Relaxed structures: In3GaP3As

Hydrostatic pressure was applied to In3GaP3As. The atoms and the lattice relaxed at each pressure.

In3GaP3As (Pm), relaxed in HSE06 (our DFT code):
{"group": "Pm", "cell": {"a": 5.852, "b": 4.121, "c": 8.272, "beta": 90.07}, "sites": [["As", "1b", 0.7392, 0.5, 0.0122], ["Ga", "1b", 0.4988, 0.5, 0.2565], ["In", "1a", 0.0127, 0, 0.0082], ["In", "1a", 0.9965, 0, 0.4911], ["In", "1b", 0.4951, 0.5, 0.744], ["P", "1a", 0.2406, 0, 0.7464], ["P", "1a", 0.2774, 0, 0.254], ["P", "1b", 0.7397, 0.5, 0.4877]]}

In3GaP3As (Pm), relaxed in PBEsol (our DFT code):
{"group": "Pm", "cell": {"a": 5.817, "b": 4.107, "c": 8.246, "beta": 90.07}, "sites": [["As", "1b", 0.7386, 0.5, 0.0125], ["Ga", "1b", 0.4985, 0.5, 0.2566], ["In", "1a", 0.0131, 0, 0.0086], ["In", "1a", 0.9965, 0, 0.4907], ["In", "1b", 0.4952, 0.5, 0.7438], ["P", "1a", 0.2401, 0, 0.7463], ["P", "1a", 0.2787, 0, 0.2542], ["P", "1b", 0.7395, 0.5, 0.4873]]}

In3GaP3As (Pm), relaxed in r2SCAN (our DFT code):
{"group": "Pm", "cell": {"a": 5.845, "b": 4.122, "c": 8.278, "beta": 90.07}, "sites": [["As", "1b", 0.7387, 0.5, 0.0127], ["Ga", "1b", 0.4991, 0.5, 0.2564], ["In", "1a", 0.0126, 0, 0.0087], ["In", "1a", 0.9966, 0, 0.4906], ["In", "1b", 0.4951, 0.5, 0.7441], ["P", "1a", 0.2399, 0, 0.7465], ["P", "1a", 0.2789, 0, 0.254], ["P", "1b", 0.7392, 0.5, 0.4871]]}

In3GaP3As (Pm), relaxed in N12-SX (VASP):
{"group": "Pm", "cell": {"a": 5.839, "b": 4.105, "c": 8.242, "beta": 90.07}, "sites": [["As", "1b", 0.7389, 0.5, 0.0124], ["Ga", "1b", 0.4983, 0.5, 0.2569], ["In", "1a", 0.0135, 0, 0.0082], ["In", "1a", 0.9963, 0, 0.491], ["In", "1b", 0.495, 0.5, 0.7436], ["P", "1a", 0.2406, 0, 0.7462], ["P", "1a", 0.2779, 0, 0.2542], ["P", "1b", 0.7394, 0.5, 0.4873]]}

In3GaP3As (Pm), at 2 GPa, relaxed in HSE06 (our DFT code):
{"group": "Pm", "cell": {"a": 5.8, "b": 4.082, "c": 8.199, "beta": 90.07}, "sites": [["As", "1b", 0.7389, 0.5, 0.0124], ["Ga", "1b", 0.4982, 0.5, 0.2565], ["In", "1a", 0.013, 0, 0.0083], ["In", "1a", 0.9964, 0, 0.4909], ["In", "1b", 0.4956, 0.5, 0.744], ["P", "1a", 0.2404, 0, 0.7463], ["P", "1a", 0.2779, 0, 0.2541], ["P", "1b", 0.7396, 0.5, 0.4875]]}

In3GaP3As (Pm), at 2 GPa, relaxed in PBEsol (our DFT code):
{"group": "Pm", "cell": {"a": 5.764, "b": 4.067, "c": 8.172, "beta": 90.07}, "sites": [["As", "1b", 0.7382, 0.5, 0.0127], ["Ga", "1b", 0.4979, 0.5, 0.2566], ["In", "1a", 0.0134, 0, 0.0088], ["In", "1a", 0.9964, 0, 0.4905], ["In", "1b", 0.4957, 0.5, 0.7438], ["P", "1a", 0.2398, 0, 0.7463], ["P", "1a", 0.2792, 0, 0.2542], ["P", "1b", 0.7393, 0.5, 0.4871]]}

In3GaP3As (Pm), at 2 GPa, relaxed in r2SCAN (our DFT code):
{"group": "Pm", "cell": {"a": 5.793, "b": 4.083, "c": 8.205, "beta": 90.07}, "sites": [["As", "1b", 0.7383, 0.5, 0.0129], ["Ga", "1b", 0.4985, 0.5, 0.2564], ["In", "1a", 0.0129, 0, 0.0088], ["In", "1a", 0.9966, 0, 0.4905], ["In", "1b", 0.4957, 0.5, 0.7441], ["P", "1a", 0.2397, 0, 0.7464], ["P", "1a", 0.2794, 0, 0.2541], ["P", "1b", 0.739, 0.5, 0.4869]]}

In3GaP3As (Pm), at 2 GPa, relaxed in rMS-RPBEl (VASP):
{"group": "Pm", "cell": {"a": 5.835, "b": 4.109, "c": 8.257, "beta": 90.07}, "sites": [["As", "1b", 0.739, 0.5, 0.013], ["Ga", "1b", 0.4955, 0.5, 0.256], ["In", "1a", 0.0132, 0, 0.008], ["In", "1a", 0.9969, 0, 0.4917], ["In", "1b", 0.4978, 0.5, 0.7442], ["P", "1a", 0.2415, 0, 0.7466], ["P", "1a", 0.2771, 0, 0.2541], ["P", "1b", 0.739, 0.5, 0.4863]]}

In3GaP3As (Pm), at 2 GPa, relaxed in N12-SX (VASP):
{"group": "Pm", "cell": {"a": 5.79, "b": 4.067, "c": 8.172, "beta": 90.07}, "sites": [["As", "1b", 0.7385, 0.5, 0.0127], ["Ga", "1b", 0.4977, 0.5, 0.2569], ["In", "1a", 0.0138, 0, 0.0084], ["In", "1a", 0.9963, 0, 0.4908], ["In", "1b", 0.4956, 0.5, 0.7436], ["P", "1a", 0.2403, 0, 0.7461], ["P", "1a", 0.2784, 0, 0.2543], ["P", "1b", 0.7393, 0.5, 0.4871]]}

In3GaP3As (Pm), at 2 GPa, relaxed in LDA (CP2K):
{"group": "Pm", "cell": {"a": 5.73, "b": 4.042, "c": 8.122, "beta": 90.06}, "sites": [["As", "1b", 0.7384, 0.5, 0.0128], ["Ga", "1b", 0.4975, 0.5, 0.2567], ["In", "1a", 0.0133, 0, 0.0087], ["In", "1a", 0.9964, 0, 0.4906], ["In", "1b", 0.4961, 0.5, 0.7439], ["P", "1a", 0.24, 0, 0.7462], ["P", "1a", 0.2791, 0, 0.2542], ["P", "1b", 0.7392, 0.5, 0.4869]]}

In3GaP3As (Pm), at 4 GPa, relaxed in HSE06 (our DFT code):
{"group": "Pm", "cell": {"a": 5.755, "b": 4.048, "c": 8.135, "beta": 90.07}, "sites": [["As", "1b", 0.7385, 0.5, 0.0126], ["Ga", "1b", 0.4977, 0.5, 0.2565], ["In", "1a", 0.0133, 0, 0.0085], ["In", "1a", 0.9964, 0, 0.4907], ["In", "1b", 0.4961, 0.5, 0.744], ["P", "1a", 0.2401, 0, 0.7463], ["P", "1a", 0.2783, 0, 0.2542], ["P", "1b", 0.7395, 0.5, 0.4873]]}

In3GaP3As (Pm), at 4 GPa, relaxed in PBEsol (our DFT code):
{"group": "Pm", "cell": {"a": 5.717, "b": 4.033, "c": 8.106, "beta": 90.06}, "sites": [["As", "1b", 0.7379, 0.5, 0.0129], ["Ga", "1b", 0.4974, 0.5, 0.2566], ["In", "1a", 0.0137, 0, 0.009], ["In", "1a", 0.9964, 0, 0.4903], ["In", "1b", 0.4962, 0.5, 0.7438], ["P", "1a", 0.2395, 0, 0.7462], ["P", "1a", 0.2797, 0, 0.2543], ["P", "1b", 0.7392, 0.5, 0.4869]]}

In3GaP3As (Pm), at 4 GPa, relaxed in r2SCAN (our DFT code):
{"group": "Pm", "cell": {"a": 5.747, "b": 4.048, "c": 8.14, "beta": 90.07}, "sites": [["As", "1b", 0.7379, 0.5, 0.013], ["Ga", "1b", 0.498, 0.5, 0.2564], ["In", "1a", 0.0132, 0, 0.009], ["In", "1a", 0.9966, 0, 0.4903], ["In", "1b", 0.4962, 0.5, 0.7441], ["P", "1a", 0.2394, 0, 0.7464], ["P", "1a", 0.2798, 0, 0.2542], ["P", "1b", 0.7389, 0.5, 0.4867]]}

In3GaP3As (Pm), at 4 GPa, relaxed in rMS-RPBEl (VASP):
{"group": "Pm", "cell": {"a": 5.789, "b": 4.071, "c": 8.175, "beta": 90.09}, "sites": [["As", "1b", 0.7387, 0.5, 0.0136], ["Ga", "1b", 0.4952, 0.5, 0.2565], ["In", "1a", 0.0133, 0, 0.0088], ["In", "1a", 0.9968, 0, 0.49], ["In", "1b", 0.4977, 0.5, 0.7446], ["P", "1a", 0.2406, 0, 0.7462], ["P", "1a", 0.2786, 0, 0.2539], ["P", "1b", 0.7391, 0.5, 0.4864]]}

In3GaP3As (Pm), at 4 GPa, relaxed in N12-SX (VASP):
{"group": "Pm", "cell": {"a": 5.745, "b": 4.034, "c": 8.109, "beta": 90.07}, "sites": [["As", "1b", 0.7381, 0.5, 0.0129], ["Ga", "1b", 0.4972, 0.5, 0.2569], ["In", "1a", 0.0141, 0, 0.0086], ["In", "1a", 0.9963, 0, 0.4906], ["In", "1b", 0.4962, 0.5, 0.7436], ["P", "1a", 0.2401, 0, 0.7461], ["P", "1a", 0.2788, 0, 0.2544], ["P", "1b", 0.7392, 0.5, 0.4869]]}

In3GaP3As (Pm), at 4 GPa, relaxed in LDA (CP2K):
{"group": "Pm", "cell": {"a": 5.686, "b": 4.01, "c": 8.06, "beta": 90.06}, "sites": [["As", "1b", 0.738, 0.5, 0.013], ["Ga", "1b", 0.497, 0.5, 0.2567], ["In", "1a", 0.0136, 0, 0.0089], ["In", "1a", 0.9964, 0, 0.4904], ["In", "1b", 0.4966, 0.5, 0.7439], ["P", "1a", 0.2397, 0, 0.7462], ["P", "1a", 0.2795, 0, 0.2543], ["P", "1b", 0.7391, 0.5, 0.4868]]}

In3GaP3As (Pm), at 6 GPa, relaxed in HSE06 (our DFT code):
{"group": "Pm", "cell": {"a": 5.713, "b": 4.017, "c": 8.077, "beta": 90.07}, "sites": [["As", "1b", 0.7382, 0.5, 0.0128], ["Ga", "1b", 0.4972, 0.5, 0.2565], ["In", "1a", 0.0135, 0, 0.0086], ["In", "1a", 0.9964, 0, 0.4906], ["In", "1b", 0.4966, 0.5, 0.744], ["P", "1a", 0.2399, 0, 0.7462], ["P", "1a", 0.2787, 0, 0.2543], ["P", "1b", 0.7394, 0.5, 0.4871]]}

In3GaP3As (Pm), at 6 GPa, relaxed in PBEsol (our DFT code):
{"group": "Pm", "cell": {"a": 5.674, "b": 4.001, "c": 8.048, "beta": 90.06}, "sites": [["As", "1b", 0.7376, 0.5, 0.013], ["Ga", "1b", 0.4969, 0.5, 0.2566], ["In", "1a", 0.0139, 0, 0.0092], ["In", "1a", 0.9964, 0, 0.4901], ["In", "1b", 0.4966, 0.5, 0.7438], ["P", "1a", 0.2392, 0, 0.7462], ["P", "1a", 0.2802, 0, 0.2544], ["P", "1b", 0.7391, 0.5, 0.4867]]}

In3GaP3As (Pm), at 6 GPa, relaxed in r2SCAN (our DFT code):
{"group": "Pm", "cell": {"a": 5.705, "b": 4.017, "c": 8.082, "beta": 90.07}, "sites": [["As", "1b", 0.7376, 0.5, 0.0132], ["Ga", "1b", 0.4975, 0.5, 0.2564], ["In", "1a", 0.0134, 0, 0.0091], ["In", "1a", 0.9966, 0, 0.4901], ["In", "1b", 0.4967, 0.5, 0.7441], ["P", "1a", 0.2392, 0, 0.7463], ["P", "1a", 0.2802, 0, 0.2542], ["P", "1b", 0.7388, 0.5, 0.4866]]}

In3GaP3As (Pm), at 6 GPa, relaxed in rMS-RPBEl (VASP):
{"group": "Pm", "cell": {"a": 5.744, "b": 4.035, "c": 8.114, "beta": 90.08}, "sites": [["As", "1b", 0.7382, 0.5, 0.0135], ["Ga", "1b", 0.4959, 0.5, 0.2566], ["In", "1a", 0.0135, 0, 0.0091], ["In", "1a", 0.9967, 0, 0.4899], ["In", "1b", 0.4977, 0.5, 0.7444], ["P", "1a", 0.2399, 0, 0.7462], ["P", "1a", 0.2794, 0, 0.2541], ["P", "1b", 0.7388, 0.5, 0.4862]]}

In3GaP3As (Pm), at 6 GPa, relaxed in N12-SX (VASP):
{"group": "Pm", "cell": {"a": 5.706, "b": 4.004, "c": 8.053, "beta": 90.07}, "sites": [["As", "1b", 0.7378, 0.5, 0.0131], ["Ga", "1b", 0.4967, 0.5, 0.2569], ["In", "1a", 0.0144, 0, 0.0088], ["In", "1a", 0.9963, 0, 0.4904], ["In", "1b", 0.4966, 0.5, 0.7436], ["P", "1a", 0.2398, 0, 0.746], ["P", "1a", 0.2793, 0, 0.2545], ["P", "1b", 0.7391, 0.5, 0.4867]]}

In3GaP3As (Pm), at 6 GPa, relaxed in LDA (CP2K):
{"group": "Pm", "cell": {"a": 5.645, "b": 3.98, "c": 8.005, "beta": 90.06}, "sites": [["As", "1b", 0.7377, 0.5, 0.0132], ["Ga", "1b", 0.4966, 0.5, 0.2567], ["In", "1a", 0.0138, 0, 0.009], ["In", "1a", 0.9964, 0, 0.4902], ["In", "1b", 0.497, 0.5, 0.7439], ["P", "1a", 0.2395, 0, 0.7461], ["P", "1a", 0.28, 0, 0.2543], ["P", "1b", 0.739, 0.5, 0.4866]]}
